Relaxed structures: TiNb2MoN4

One point defect at a time was put into TiNb2MoN4: Nb vacancy (site 2 of 2); Mo vacancy. The perfect cell has 32 atoms. Its lattice was held, and the atoms relaxed.

TiNb2MoN4 (Pmm2), relaxed in PBEsol (VASP):
{"group": "Pmm2", "cell": {"a": 2.916, "b": 5.419, "c": 5.046}, "sites": [["Mo", "1a", 0, 0, 0.3346], ["N", "2g", 0, 0.2443, 0.9998], ["N", "2h", 0.5, 0.244, 0.4994], ["Nb", "1b", 0, 0.5, 0.669], ["Nb", "1d", 0.5, 0.5, 0.1658], ["Ti", "1c", 0.5, 0, 0.8322]]}

A neutral Nb vacancy (site 2 of 2) in TiNb2MoN4 (Pmm2), 32-atom cell, relaxed in PBEsol (VASP):
{"group": "Fmm2", "cell": {"a": 10.838, "b": 11.663, "c": 10.093}, "sites": [["Mo", "8b", 0.25, 0.25, 0.0849], ["Mo", "8d", 0.2435, 0, 0.5808], ["N", "8d", 0.1271, 0, 0.7504], ["N", "8d", 0.1313, 0, 0.2415], ["N", "16e", 0.1269, 0.25, 0.2516], ["N", "16e", 0.1284, 0.1241, 0.9996], ["N", "16e", 0.1294, 0.1296, 0.502], ["Nb", "4a", 0, 0, 0.9148], ["Nb", "8c", 0, 0.1222, 0.1687], ["Nb", "8c", 0, 0.1255, 0.6648], ["Nb", "8c", 0, 0.2475, 0.4185], ["Ti", "16e", 0.2445, 0.1237, 0.3345]]}

A neutral Mo vacancy in TiNb2MoN4 (Pmm2), 32-atom cell, relaxed in PBEsol (VASP):
{"group": "Fmm2", "cell": {"a": 10.838, "b": 11.663, "c": 10.093}, "sites": [["Mo", "4a", 0, 0, 0.3333], ["Mo", "8c", 0, 0.2499, 0.3293], ["N", "8d", 0.1211, 0, 0.4992], ["N", "8d", 0.1277, 0, 0.0113], ["N", "16e", 0.1217, 0.2495, 0.4977], ["N", "16e", 0.1235, 0.132, 0.747], ["N", "16e", 0.1239, 0.1231, 0.2514], ["Nb", "8b", 0.25, 0.25, 0.1648], ["Nb", "8d", 0.2405, 0, 0.6689], ["Nb", "16e", 0.2445, 0.1238, 0.9169], ["Ti", "8c", 0, 0.1206, 0.0826], ["Ti", "8c", 0, 0.1283, 0.5852]]}
